HfZr7S4 (Cm)

HfZr7S4 was modelled from Hf2S (P63/mmc) by replacing 87.5% of the Hf by Zr in an ordered pattern.

VASP relaxed the cell in r2SCAN, with PBE PAW potentials (S, Zr_sv, Hf_pv), a 450 eV cutoff, Gaussian smearing of 0.1 eV. A copy was also relaxed with PBEsol (VASP) and the machine-learned potential PET-OMat-S.

Computing times, on virtual CPUs of a shared Intel Xeon server
Method | k-points | One run
r2SCAN (VASP) | 10×10×10 | 8 min on 16 CPUs
PBEsol (VASP) | 10×10×10 | 3.7 min on 16 CPUs
PET-OMat-S | n/a | under 1 s on 1 CPU
One run is the wall time to compute the 12-atom cell from scratch, at fixed geometry with those k-points, plus any analysis of its bands, orbitals and charges, which differs between methods.

The formation energy's elemental references include the S8 molecule. The density of states is a broadened average over interpolated bands, and can be 20% or more from the value at the Fermi level itself. A review of the runs doubts the density of states, as the average over energy may be far from the value at the Fermi level itself, and can even change the other way.

The crystal is monoclinic (Cm). Its primitive cell in POSCAR format:
HfZr7S4
1.0
-3.4342 0 0
0 5.9542 -0.0004
1.7171 -2.9764 -11.8958
S Zr Hf
4 7 1
Direct
0.874 0.8717 0.7479
0.3745 0.3769 0.749
0.6254 0.6248 0.2508
0.1254 0.1259 0.2508
0.9483 0.2813 0.8966
0.4487 0.7818 0.8973
0.0515 0.7183 0.1031
0.5513 0.2184 0.1026
0.1991 0.8654 0.3983
0.6996 0.3672 0.3993
0.8012 0.1344 0.6024
0.301 0.634 0.6019

Property | Method and value
Formation energy (eV/atom) | r2SCAN gives −1.234, PBEsol gives −1.149, PET-OMat-S gives −1.069
Volume per atom (Å³) | r2SCAN gives 20.27, PBEsol gives 19.63, PET-OMat-S gives 20.25
Bulk modulus (GPa) | PET-OMat-S gives 114
Density of states within 0.4 eV of E_F (states/eV per atom) | r2SCAN gives 0.47, PBEsol gives 0.57

It has no band gap in r2SCAN, and the states at the Fermi level are mainly Zr d.

At 0 K, PET-OMat-S finds no imaginary vibration in a supercell of 24 atoms.